Relaxed structures: Y4SiGeTe2

In Y4SiGeTe2, one Te atom in 8 (site 1 of 2) was replaced by As, Se or Bi. All runs used one cell of 32 atoms, in which the atoms and the lattice relaxed.

Y4SiGeTe2 (P2/m), relaxed in HSE06:
{"group": "P2/m", "cell": {"a": 7.334, "b": 4.234, "c": 7.497, "beta": 109.01}, "sites": [["Ge", "1a", 0, 0, 0], ["Si", "1e", 0.5, 0.5, 0], ["Te", "1f", 0, 0.5, 0.5], ["Te", "1g", 0.5, 0, 0.5], ["Y", "2m", 0.2616, 0, 0.7823], ["Y", "2n", 0.2401, 0.5, 0.218]]}

As substituting for Te (site 1 of 2) in Y4SiGeTe2 (P2/m), 1 in 8, relaxed in r2SCAN:
{"group": "C2/m", "cell": {"a": 14.644, "b": 16.886, "c": 8.593, "beta": 124.66}, "sites": [["As", "2d", 0, 0.5, 0.5], ["Ge", "8j", 0.2496, 0.3751, 0.9984], ["Si", "2a", 0, 0, 0], ["Si", "2b", 0, 0.5, 0], ["Si", "4g", 0, 0.2537, 0], ["Te", "2c", 0, 0, 0.5], ["Te", "4h", 0, 0.2496, 0.5], ["Te", "8j", 0.2491, 0.1253, 0.4998], ["Y", "4i", 0.2395, 0.5, 0.218], ["Y", "4i", 0.25, 0.5, 0.7672], ["Y", "8j", 0.0087, 0.3806, 0.7668], ["Y", "8j", 0.0104, 0.1258, 0.7835], ["Y", "8j", 0.2387, 0.2509, 0.2183]]}

As substituting for Te (site 1 of 2) in Y4SiGeTe2 (P2/m), 1 in 8, relaxed in PBEsol:
{"group": "C2/m", "cell": {"a": 14.41, "b": 16.613, "c": 8.459, "beta": 124.64}, "sites": [["As", "2d", 0, 0.5, 0.5], ["Ge", "8j", 0.2497, 0.3751, 0.9988], ["Si", "2a", 0, 0, 0], ["Si", "2b", 0, 0.5, 0], ["Si", "4g", 0, 0.2544, 0], ["Te", "2c", 0, 0, 0.5], ["Te", "4h", 0, 0.2498, 0.5], ["Te", "8j", 0.2492, 0.1253, 0.4998], ["Y", "4i", 0.2404, 0.5, 0.2216], ["Y", "4i", 0.25, 0, 0.2349], ["Y", "8j", 0.0076, 0.3805, 0.7644], ["Y", "8j", 0.0091, 0.1261, 0.78], ["Y", "8j", 0.2401, 0.2506, 0.2221]]}

As substituting for Te (site 1 of 2) in Y4SiGeTe2 (P2/m), 1 in 8, relaxed in HSE06:
{"group": "C2/m", "cell": {"a": 14.609, "b": 16.844, "c": 8.572, "beta": 124.66}, "sites": [["As", "2d", 0, 0.5, 0.5], ["Ge", "8j", 0.2497, 0.3751, 0.9985], ["Si", "2a", 0, 0, 0], ["Si", "2b", 0, 0.5, 0], ["Si", "4g", 0, 0.2539, 0], ["Te", "2c", 0, 0, 0.5], ["Te", "4h", 0, 0.2495, 0.5], ["Te", "8j", 0.249, 0.1253, 0.4998], ["Y", "4i", 0.2394, 0.5, 0.2182], ["Y", "4i", 0.2497, 0, 0.2329], ["Y", "8j", 0.0085, 0.3806, 0.7668], ["Y", "8j", 0.0102, 0.1259, 0.7836], ["Y", "8j", 0.2386, 0.2508, 0.2185]]}

Se substituting for Te (site 1 of 2) in Y4SiGeTe2 (P2/m), 1 in 8, relaxed in r2SCAN:
{"group": "C2/m", "cell": {"a": 14.652, "b": 16.918, "c": 8.595, "beta": 124.63}, "sites": [["Ge", "8j", 0.2494, 0.3752, 0.9983], ["Se", "2d", 0, 0.5, 0.5], ["Si", "2a", 0, 0, 0], ["Si", "2b", 0, 0.5, 0], ["Si", "4g", 0, 0.2525, 0], ["Te", "2c", 0, 0, 0.5], ["Te", "4h", 0, 0.2502, 0.5], ["Te", "8j", 0.2498, 0.3752, 0.5001], ["Y", "4i", 0.2394, 0.5, 0.218], ["Y", "4i", 0.2444, 0, 0.2245], ["Y", "8j", 0.01, 0.3782, 0.7751], ["Y", "8j", 0.0105, 0.1255, 0.7837], ["Y", "8j", 0.2386, 0.2506, 0.2177]]}

Se substituting for Te (site 1 of 2) in Y4SiGeTe2 (P2/m), 1 in 8, relaxed in PBEsol:
{"group": "C2/m", "cell": {"a": 14.403, "b": 16.66, "c": 8.448, "beta": 124.57}, "sites": [["Ge", "8j", 0.2495, 0.3752, 0.9985], ["Se", "2d", 0, 0.5, 0.5], ["Si", "2a", 0, 0, 0], ["Si", "2b", 0, 0.5, 0], ["Si", "4g", 0, 0.2531, 0], ["Te", "2c", 0, 0, 0.5], ["Te", "4h", 0, 0.2502, 0.5], ["Te", "8j", 0.25, 0.1249, 0.4998], ["Y", "4i", 0.2405, 0.5, 0.2216], ["Y", "4i", 0.2457, 0, 0.2283], ["Y", "8j", 0.0088, 0.3786, 0.771], ["Y", "8j", 0.0092, 0.1257, 0.7803], ["Y", "8j", 0.2398, 0.2505, 0.2215]]}

Se substituting for Te (site 1 of 2) in Y4SiGeTe2 (P2/m), 1 in 8, relaxed in HSE06:
{"group": "C2/m", "cell": {"a": 14.626, "b": 16.884, "c": 8.572, "beta": 124.68}, "sites": [["Ge", "8j", 0.2494, 0.3752, 0.9983], ["Se", "2d", 0, 0.5, 0.5], ["Si", "2a", 0, 0, 0], ["Si", "2b", 0, 0.5, 0], ["Si", "4g", 0, 0.2525, 0], ["Te", "2c", 0, 0, 0.5], ["Te", "4h", 0, 0.2501, 0.5], ["Te", "8j", 0.2499, 0.3751, 0.5001], ["Y", "4i", 0.2393, 0.5, 0.2179], ["Y", "4i", 0.2441, 0, 0.2243], ["Y", "8j", 0.01, 0.3782, 0.7755], ["Y", "8j", 0.0104, 0.1255, 0.7841], ["Y", "8j", 0.2384, 0.2505, 0.2176]]}

Bi substituting for Te (site 1 of 2) in Y4SiGeTe2 (P2/m), 1 in 8, relaxed in r2SCAN:
{"group": "C2/m", "cell": {"a": 14.693, "b": 16.971, "c": 8.64, "beta": 124.53}, "sites": [["Bi", "2d", 0, 0.5, 0.5], ["Ge", "8j", 0.2494, 0.1253, 0.9991], ["Si", "2a", 0, 0, 0], ["Si", "2b", 0, 0.5, 0], ["Si", "4g", 0, 0.2503, 0], ["Te", "2c", 0, 0, 0.5], ["Te", "4h", 0, 0.2495, 0.5], ["Te", "8j", 0.2491, 0.1254, 0.5001], ["Y", "4i", 0.239, 0.5, 0.218], ["Y", "4i", 0.2407, 0, 0.2218], ["Y", "8j", 0.0094, 0.3755, 0.7782], ["Y", "8j", 0.0101, 0.1252, 0.781], ["Y", "8j", 0.2394, 0.2501, 0.2188]]}

Bi substituting for Te (site 1 of 2) in Y4SiGeTe2 (P2/m), 1 in 8, relaxed in PBEsol:
{"group": "C2/m", "cell": {"a": 14.464, "b": 16.697, "c": 8.505, "beta": 124.52}, "sites": [["Bi", "2d", 0, 0.5, 0.5], ["Ge", "8j", 0.2495, 0.1252, 0.9991], ["Si", "2a", 0, 0, 0], ["Si", "2b", 0, 0.5, 0], ["Si", "4g", 0, 0.25, 0], ["Te", "2c", 0, 0, 0.5], ["Te", "4h", 0, 0.2498, 0.5], ["Te", "8j", 0.2494, 0.1253, 0.5002], ["Y", "4i", 0.24, 0.5, 0.2216], ["Y", "4i", 0.2404, 0, 0.2236], ["Y", "8j", 0.0084, 0.3748, 0.7766], ["Y", "8j", 0.0089, 0.1251, 0.7773], ["Y", "8j", 0.2406, 0.2499, 0.2224]]}

Bi substituting for Te (site 1 of 2) in Y4SiGeTe2 (P2/m), 1 in 8, relaxed in HSE06:
{"group": "C2/m", "cell": {"a": 14.656, "b": 16.934, "c": 8.617, "beta": 124.53}, "sites": [["Bi", "2d", 0, 0.5, 0.5], ["Ge", "8j", 0.2494, 0.1253, 0.9991], ["Si", "2a", 0, 0, 0], ["Si", "2b", 0, 0.5, 0], ["Si", "4g", 0, 0.2503, 0], ["Te", "2c", 0, 0, 0.5], ["Te", "4h", 0, 0.2495, 0.5], ["Te", "8j", 0.2491, 0.1254, 0.5001], ["Y", "4i", 0.239, 0.5, 0.2182], ["Y", "4i", 0.2406, 0, 0.2219], ["Y", "8j", 0.0092, 0.3755, 0.7783], ["Y", "8j", 0.01, 0.1252, 0.7811], ["Y", "8j", 0.2394, 0.2501, 0.219]]}
